Tetragonal La3Cu2Zn from first principles

The starting structure is a calculated one from the Alexandria database (agm003437159).

The geometry is from r2SCAN (our DFT code, 500 eV cutoff) under symmetry constraints. Single-point runs followed with the hybrid HSE06 (our DFT code). Values from PBEsol (our DFT code) and the machine-learned potential PET-OMAD-S follow a separate relaxation.

Computing times, on virtual CPUs of a shared Intel Xeon server
Method | k-points | One run
r2SCAN (our DFT code) | 10×10×4 | 66 s on 1 CPU
r2SCAN (VASP) | 10×10×4 | not given
PBEsol (our DFT code) | 10×10×4 | 60 s on 1 CPU
r2SCAN+D4+SOC (our DFT code) | 10×10×4 | 94 s on 2 CPUs
HSE06 (our DFT code) | 10×10×4 | 64 s on 8 CPUs
HISS (our DFT code) | 10×10×4 | 74 s on 8 CPUs
PET-OMAD-S | n/a | under 1 s on 1 CPU
One run is the wall time to compute the 6-atom cell from scratch, at fixed geometry with those k-points, plus any analysis of its bands, orbitals and charges, which differs between methods.

HSE06 tends to make a metal's bands too wide and its moments too large, so a GGA is often nearer to measurement. The density of states is a broadened average over interpolated bands, and can be 20% or more from the value at the Fermi level itself.

The crystal is tetragonal (P4/mmm). Its primitive cell in fractional coordinates:
a, b, c = 3.684, 3.684, 11.049 Å; α, β, γ = 90°, 90°, 90°
Cu 0.5 0.5 0.1649
Cu 0.5 0.5 0.8351
Zn 0.5 0.5 0.5
La 0 0 0
La 0 0 0.327
La 0 0 0.673

At 0 K, PBEsol finds no imaginary vibration at the zone centre, though PET-OMAD-S finds it unstable, with imaginary vibration in a supercell of 24 atoms (down to 36i cm⁻¹).

Property | Method and value
Formation energy (eV/atom) | r2SCAN gives −0.183, PBEsol gives −0.138, PET-OMAD-S gives −0.262
Volume per atom (Å³) | r2SCAN gives 24.99, PBEsol gives 23.78, PET-OMAD-S gives 23.56
Bulk modulus (GPa) | PBEsol gives 57, PET-OMAD-S gives 58
Density of states at E_F (states/eV per atom) | r2SCAN gives 0.88, HSE06 gives 0.75, PBEsol gives 1.07
Shear modulus (GPa) | PBEsol gives 20, PET-OMAD-S gives 13
Debye temperature from elasticity (K) | PBEsol gives 197, PET-OMAD-S gives 156
Highest phonon at Γ (cm⁻¹) | PBEsol gives 127, PET-OMAD-S gives 126

It has no band gap in r2SCAN. It has none in HSE06 or HISS either.